Relaxed structures: Zn3Si3WO12

In Zn3Si3WO12, one Zn atom in 6 was replaced by Li, Ga or Hg. All runs used one cell of 38 atoms, in which the atoms and the lattice relaxed.

Li substituting for Zn in Zn3Si3WO12 (R3), 1 in 6, spin-polarized, relaxed in HSE06:
38
Lattice="5.4326 3.2152 -4.9278 -5.4742 3.2313 -4.9638 0.007 6.4224 4.9306" pbc="T T T"
Si -0.596 8.01 -7.175
Si -1.035 5.225 -7.124
Si 1.561 6.21 -7.125
O -1.532 6.73 -6.751
O 0.924 7.658 -6.706
O 0.509 5.064 -6.635
O -2.025 4.208 -6.398
Li -0.709 9.221 -4.576
Zn -2.253 4.319 -4.46
Zn 2.824 5.545 -4.451
O -2.48 9.162 -3.962
O -1.025 2.862 -3.9
O 4.637 4.643 -3.892
O 3.466 7.311 -3.898
O -3.823 3.202 -3.824
O -0.795 11.535 -3.829
O 1.149 5.272 -3.559
O -1.507 5.893 -3.613
O 0.337 7.868 -3.611
W -0.008 6.391 -2.783
Zn -2.479 8.797 -2.084
Zn -0.69 3.08 -2.002
Zn 3.204 7.479 -1.968
O 4.494 6.125 -1.502
O -2.515 2.617 -1.438
O -0.802 4.938 -1.316
O 1.589 6.492 -1.315
O -0.898 7.849 -1.333
O -4.32 8.763 -1.236
O 3.942 9.153 -1.168
O 0.332 1.663 -0.933
Si -0.986 5.13 0.304
Si 1.595 6.223 0.315
Si -0.645 7.91 0.292
O 0.577 5.026 0.774
O -1.519 6.605 0.757
O 0.883 7.626 0.799
W -0.071 6.294 4.723

Li substituting for Zn in Zn3Si3WO12 (R3), 1 in 6, spin-polarized, relaxed in PBEsol:
38
Lattice="5.4233 3.1638 -4.8797 -5.4469 3.1914 -4.888 -0.0123 6.3963 4.9109" pbc="T T T"
Si -1.04 5.141 -7.053
Si 1.562 6.124 -7.018
Si -0.592 7.942 -6.99
O -1.551 6.648 -6.597
O 0.943 7.579 -6.557
O 0.507 4.967 -6.532
O -2.048 4.129 -6.316
Zn -2.248 4.277 -4.39
Zn 2.84 5.44 -4.37
Li -0.65 9.335 -4.403
O -2.446 9.023 -3.868
O -0.984 2.858 -3.845
O -3.811 3.197 -3.774
O 4.553 4.579 -3.763
O 3.405 7.234 -3.835
O -0.825 11.434 -3.768
O -1.519 5.869 -3.608
O 0.367 7.832 -3.581
O 1.144 5.2 -3.544
W 0.001 6.342 -2.755
Zn -2.508 8.689 -1.994
Zn -0.648 2.992 -1.936
Zn 3.196 7.44 -1.908
O -2.49 2.564 -1.398
O 4.492 6.115 -1.398
O -0.816 4.894 -1.317
O 1.589 6.419 -1.303
O -0.87 7.799 -1.316
O -4.286 8.578 -1.18
O 3.913 9.087 -1.192
O 0.309 1.593 -1.003
Si -1.014 5.091 0.315
Si 1.595 6.147 0.339
Si -0.628 7.871 0.323
O 0.555 4.955 0.793
O -1.541 6.577 0.773
O 0.91 7.574 0.82
W -0.044 6.321 4.619

Li substituting for Zn in Zn3Si3WO12 (R3), 1 in 6, spin-polarized, relaxed in r2SCAN:
38
Lattice="5.4017 3.1621 -4.888 -5.4329 3.1789 -4.9118 0.001 6.3491 4.9056" pbc="T T T"
Si -1.053 5.14 -7.068
Si 1.567 6.08 -7.052
Si -0.551 7.936 -7.058
O -1.524 6.663 -6.681
O 0.487 4.96 -6.56
O 0.967 7.545 -6.624
O -2.067 4.146 -6.341
Li -0.651 9.221 -4.463
Zn -2.259 4.274 -4.404
Zn 2.79 5.419 -4.396
O -0.987 2.859 -3.852
O 3.396 7.195 -3.857
O -2.434 8.977 -3.909
O -3.791 3.119 -3.793
O 4.595 4.585 -3.827
O -0.822 11.361 -3.792
O -1.536 5.866 -3.61
O 0.391 7.786 -3.593
O 1.114 5.14 -3.544
W -0.012 6.309 -2.771
Zn -2.472 8.641 -2.034
Zn -0.646 3.006 -1.95
Zn 3.159 7.403 -1.935
O 4.518 6.115 -1.452
O -2.478 2.517 -1.418
O -0.835 4.875 -1.31
O 1.592 6.368 -1.303
O -0.853 7.773 -1.312
O -4.289 8.565 -1.24
O 3.89 9.065 -1.186
O 0.346 1.642 -0.902
Si -1.009 5.057 0.313
Si 1.596 6.104 0.329
Si -0.618 7.83 0.318
O 0.555 4.924 0.783
O -1.521 6.54 0.774
O 0.908 7.521 0.82
W -0.057 6.228 4.65

Ga substituting for Zn in Zn3Si3WO12 (R3), 1 in 6, spin-polarized, relaxed in HSE06:
38
Lattice="5.5545 3.2195 -4.952 -5.5219 3.1456 -4.963 0.0474 6.247 4.8823" pbc="T T T"
Si 1.645 6.089 -7.161
Si -0.554 7.781 -7.167
Si -0.948 4.993 -7.145
O 0.619 4.91 -6.697
O -1.458 6.491 -6.747
O 0.974 7.507 -6.691
O 3.008 5.738 -6.402
O -0.942 9.135 -6.359
Zn 2.939 5.445 -4.471
Ga -0.723 9.173 -4.505
Zn -2.232 4.372 -4.443
O -2.499 8.917 -3.972
O -1.055 2.878 -3.902
O 3.701 7.19 -3.927
O -0.702 10.977 -3.896
O -3.89 3.152 -3.841
O 4.725 4.586 -3.827
O -1.593 5.981 -3.67
O 0.307 7.973 -3.69
O 1.213 5.293 -3.621
W -0.004 6.296 -2.803
Zn -0.692 2.948 -2.005
Zn 3.323 7.507 -2.049
Zn -2.527 8.468 -2.036
O -1.911 10.275 -1.49
O -0.831 4.822 -1.41
O 1.81 6.47 -1.384
O -0.826 7.681 -1.367
O -4.296 8.346 -1.262
O 0.395 1.551 -1.161
O 4.144 9.021 -1.138
Si -0.926 5.003 0.221
Si 1.66 6.141 0.2
Si -0.59 7.77 0.251
O 0.665 4.915 0.604
O -1.452 6.463 0.729
O 0.947 7.507 0.738
W 0.12 6.286 4.561

Ga substituting for Zn in Zn3Si3WO12 (R3), 1 in 6, spin-polarized, relaxed in PBEsol:
38
Lattice="5.5075 3.1839 -4.9123 -5.4819 3.133 -4.9164 0.031 6.2543 4.8746" pbc="T T T"
Si -0.959 4.968 -7.087
Si 1.638 6.069 -7.094
Si -0.569 7.764 -7.112
O -1.489 6.47 -6.691
O 0.614 4.875 -6.627
O 0.963 7.492 -6.607
Zn -2.248 4.316 -4.4
Zn 2.913 5.403 -4.423
Ga -0.694 9.142 -4.444
O -0.967 2.908 -3.862
O 3.555 7.188 -3.876
O -2.468 8.801 -3.902
O -0.729 10.948 -3.855
O -3.826 3.165 -3.818
O 4.673 4.611 -3.824
O -1.55 5.935 -3.683
O 1.17 5.249 -3.63
O 0.363 7.931 -3.59
W -0.011 6.273 -2.773
Zn -0.646 2.953 -1.955
Zn 3.245 7.483 -1.987
Zn -2.553 8.443 -1.95
O -2.496 2.527 -1.425
O -0.827 4.861 -1.381
O 4.524 5.993 -1.383
O 1.75 6.368 -1.37
O -1.947 10.248 -1.444
O -0.825 7.665 -1.337
O 0.42 1.558 -1.185
O -4.295 8.276 -1.21
O 4.021 9.012 -1.13
Si 1.638 6.071 0.24
Si -0.965 5.02 0.269
Si -0.562 7.777 0.293
O 0.623 4.863 0.682
O -1.465 6.492 0.791
O 0.984 7.483 0.763
W 0.071 6.283 4.538

Ga substituting for Zn in Zn3Si3WO12 (R3), 1 in 6, spin-polarized, relaxed in r2SCAN:
38
Lattice="5.5068 3.185 -4.921 -5.4763 3.1171 -4.9306 0.0433 6.2015 4.8615" pbc="T T T"
Si -0.971 4.956 -7.085
Si 1.643 6.005 -7.105
Si -0.533 7.737 -7.114
O -1.461 6.462 -6.688
O 0.596 4.844 -6.633
O 0.993 7.438 -6.638
O 3.008 5.635 -6.359
O -0.908 9.101 -6.32
Ga -0.69 9.105 -4.467
Zn -2.249 4.344 -4.4
Zn 2.913 5.356 -4.432
O -1.012 2.897 -3.876
O 3.604 7.129 -3.899
O -2.46 8.798 -3.938
O -0.725 10.908 -3.863
O -3.841 3.094 -3.82
O 4.706 4.568 -3.809
O -1.604 5.965 -3.669
O 0.371 7.918 -3.657
O 1.185 5.188 -3.617
W -0.001 6.235 -2.794
Zn -0.656 2.927 -1.981
Zn 3.262 7.463 -2.025
Zn -2.518 8.37 -2.006
O -1.955 10.195 -1.468
O -0.868 4.795 -1.401
O 1.794 6.371 -1.378
O -0.801 7.641 -1.355
O -4.283 8.225 -1.265
O 0.44 1.546 -1.172
O 4.066 8.98 -1.143
Si -0.957 4.969 0.233
Si 1.65 6.058 0.212
Si -0.57 7.733 0.265
O 0.635 4.848 0.62
O -1.457 6.438 0.747
O 0.964 7.442 0.749
W 0.114 6.233 4.53

Hg substituting for Zn in Zn3Si3WO12 (R3), 1 in 6, relaxed in HSE06:
38
Lattice="5.4284 3.1914 -4.9594 -5.5054 3.2651 -4.9972 -0.0255 6.4216 4.9559" pbc="T T T"
Si -1.102 5.244 -7.175
Si 1.488 6.294 -7.179
Si -0.735 7.996 -7.233
O 0.465 5.108 -6.716
O -1.625 6.72 -6.72
O 0.793 7.705 -6.711
O -2.036 4.185 -6.428
Zn -2.257 4.34 -4.501
Zn 2.837 5.5 -4.517
Hg -0.351 9.463 -4.478
O -1.066 2.851 -3.958
O 4.539 4.624 -3.862
O 3.409 7.298 -3.95
O -2.598 9.138 -3.913
O -0.929 11.573 -3.852
O -3.884 3.368 -3.841
O 1.152 5.195 -3.569
O -1.454 5.913 -3.647
O 0.556 7.814 -3.512
W 0.03 6.296 -2.754
Zn -0.706 2.992 -2.045
Zn 3.131 7.537 -2.018
Zn -2.611 8.769 -2.02
O 4.404 6.126 -1.56
O -2.577 2.732 -1.464
O -0.937 7.846 -1.384
O -0.789 4.933 -1.345
O 1.589 6.418 -1.302
O 0.275 1.555 -1.173
O 3.893 9.135 -1.184
O -4.377 8.656 -1.134
Si -0.693 7.914 0.241
Si -1.03 5.127 0.283
Si 1.545 6.206 0.336
O -1.577 6.607 0.698
O 0.837 7.629 0.738
O 0.514 5.025 0.795
W -0.07 6.452 4.632

Hg substituting for Zn in Zn3Si3WO12 (R3), 1 in 6, relaxed in PBEsol:
38
Lattice="5.3944 3.1797 -4.9308 -5.4722 3.254 -4.9693 -0.0256 6.3724 4.9108" pbc="T T T"
Si -0.714 7.983 -7.177
Si -1.132 5.234 -7.125
Si 1.479 6.239 -7.131
O 0.441 5.054 -6.666
O -1.641 6.721 -6.659
O 0.819 7.672 -6.649
O -2.09 4.175 -6.389
Zn -2.268 4.33 -4.467
Zn 2.821 5.445 -4.484
Hg -0.312 9.447 -4.415
O -1.034 2.885 -3.938
O 3.341 7.255 -3.931
O -2.553 9.033 -3.902
O -0.972 11.523 -3.862
O -3.865 3.326 -3.833
O 4.533 4.619 -3.848
O -1.475 5.899 -3.663
O 1.142 5.132 -3.586
O 0.591 7.775 -3.536
W 0.027 6.26 -2.762
Zn -0.687 2.987 -2.03
Zn 3.099 7.503 -2.005
Zn -2.596 8.694 -2.014
O -2.542 2.659 -1.457
O 4.415 6.148 -1.548
O -0.807 4.905 -1.362
O -0.909 7.806 -1.408
O 1.588 6.359 -1.319
O 0.304 1.568 -1.194
O -4.351 8.575 -1.174
O 3.84 9.105 -1.223
Si -0.672 7.877 0.229
Si -1.044 5.095 0.278
Si 1.548 6.143 0.329
O -1.588 6.585 0.697
O 0.862 7.586 0.741
O 0.505 4.962 0.795
W -0.068 6.411 4.575

Hg substituting for Zn in Zn3Si3WO12 (R3), 1 in 6, relaxed in r2SCAN:
38
Lattice="5.3771 3.1753 -4.9329 -5.4548 3.2494 -4.9716 -0.0254 6.3605 4.9109" pbc="T T T"
Si -0.714 7.979 -7.181
Si -1.143 5.231 -7.133
Si 1.474 6.228 -7.133
O 0.426 5.058 -6.68
O -1.634 6.718 -6.673
O 0.81 7.653 -6.657
O -2.087 4.173 -6.396
Zn -2.264 4.329 -4.473
Zn 2.806 5.43 -4.491
Hg -0.276 9.433 -4.426
O -1.031 2.877 -3.942
O 3.338 7.24 -3.94
O -2.539 9.02 -3.908
O -0.986 11.509 -3.86
O -3.85 3.313 -3.824
O 4.524 4.621 -3.842
O -1.476 5.909 -3.662
O 1.125 5.102 -3.581
O 0.619 7.752 -3.519
W 0.028 6.244 -2.764
Zn -0.675 2.98 -2.033
Zn 3.08 7.498 -2.012
Zn -2.592 8.674 -2.02
O 4.399 6.14 -1.554
O -2.537 2.655 -1.462
O -0.815 4.899 -1.356
O -0.9 7.802 -1.4
O 1.588 6.331 -1.313
O 0.322 1.562 -1.187
O -4.353 8.542 -1.164
O 3.815 9.112 -1.224
Si -0.666 7.868 0.229
Si -1.044 5.085 0.277
Si 1.553 6.126 0.327
O -1.574 6.575 0.688
O 0.861 7.562 0.73
O 0.501 4.96 0.787
W -0.074 6.399 4.575
